Crystal record: NbW2Mo (Imm2)

The starting structure is that of Mo (Im-3m), with 1/2 of the Mo replaced by W and 1/4 of the Mo replaced by Nb in one ordered arrangement.

PBE: plane-wave DFT (Quantum ESPRESSO), gave the structure
PET-OMAD-S: machine-learned potential, relaxed for itself

Computing times, on virtual CPUs of a shared server
Method | k-points | One run
PBE (Quantum ESPRESSO) | 12×12×12 | 1.7 min on 8 CPUs
PET-OMAD-S | n/a | under 1 s on 1 CPU
One run is the wall time to compute the 4-atom cell from scratch, at fixed geometry with those k-points, plus any analysis of its bands, orbitals and charges, which differs between methods.

The density of states is a broadened average over interpolated bands, and can be 20% or more from the value at the Fermi level itself. The Fermi velocity is from interpolated bands, which at times puts it 10 to 20% too low.

The crystal is orthorhombic (Imm2). Its primitive cell in fractional coordinates:
a, b, c = 3.2, 4.539, 5.308 Å; α, β, γ = 115.31°, 107.55°, 90°
Nb 0.001 0.001 0.002
Mo 0.7521 0.2521 0.5042
W 0.4994 0.4994 0.9988
W 0.2475 0.7475 0.495

At 0 K, PET-OMAD-S finds no imaginary vibration in a supercell of 64 atoms.

Property | Method and value
Formation energy (eV/atom) | PBE gives −0.065, PET-OMAD-S gives −0.043
Volume per atom (Å³) | PBE gives 16.43, PET-OMAD-S gives 16.01
Bulk modulus (GPa) | PET-OMAD-S gives 250
Density of states at E_F (states/eV per atom) | PBE gives 0.43
Mean Fermi velocity (10⁵ m/s) | PBE gives 7.5

It has no band gap in PBE.